Hexagonal RbSrSb from first principles

This crystal was modelled from KSrSb (P63/mmc) by replacing K by Rb.

Method
Structure relaxed by PBEsol in the program VASP. Relaxed separately: the hybrid HSE06 (VASP), the machine-learned potential MACE-MPA-0 and r2SCAN (VASP).

Computing times, on virtual CPUs of a shared Intel Xeon server
Method | k-points | One run
PBEsol (VASP) | 5×5×4 | 49 s on 1 CPU
r2SCAN (VASP) | 5×5×4 | 2.3 min on 1 CPU
SCAN+rVV10 (VASP) | 5×5×4 | 2.9 min on 1 CPU
HSE06 (VASP) | 3×3×3 | 2.3 min on 6 CPUs
HSE12 (VASP) | 3×3×3 | 2.2 min on 8 CPUs
MACE-MPA-0 | n/a | under 1 s on 1 CPU
One run is the wall time to compute the 6-atom cell from scratch, at fixed geometry with those k-points, plus any analysis of its bands, orbitals and charges, which differs between methods. Semilocal runs correct the energies, forces and stresses of HSE06 (VASP) and HSE12 (VASP) for a coarse k-mesh, and a single run's time leaves them out.

Spin-orbit coupling is left out of the properties listed below, though the crystal holds Sb. The HSE06 k-mesh is coarse, which can put its gap about 0.1 eV off.

Structure
The crystal is hexagonal (P63/mmc). Its primitive cell in POSCAR format:
RbSrSb
1.0
5.8707 0 0
-2.9354 5.0842 0
0 0 7.1814
Rb Sr Sb
2 2 2
Direct
0 0 0
0 0 0.5
0.3333 0.6667 0.25
0.6667 0.3333 0.75
0.3333 0.6667 0.75
0.6667 0.3333 0.25

Properties
Property | PBEsol | HSE06 | MACE-MPA-0 | r2SCAN
Band gap (eV) | 0.47 | 1.10 | n/a | 0.95
Formation energy (eV/atom) | −0.747 | −0.829 | −0.720 | −0.932
Volume per atom (Å³) | 35.72 | 37.21 | 36.92 | 37.18
Bulk modulus (GPa) | 26 | n/a | 26 | 26
Harmonic-mean electron mass (m_e) | 0.364 | n/a | n/a | 0.401
Harmonic-mean hole mass (m_e) | 0.14 | 0.18 | n/a | 0.19
Shear modulus (GPa) | 18 | n/a | 16 | 18
Debye temperature from elasticity (K) | 198 | n/a | 190 | 200
Highest TO phonon at Γ (cm⁻¹) | 119 | n/a | 111 | 119

In PBEsol the gap is indirect; the valence edge is mainly Sb p.

Stability
At 0 K, PBEsol finds no imaginary vibration at the zone centre.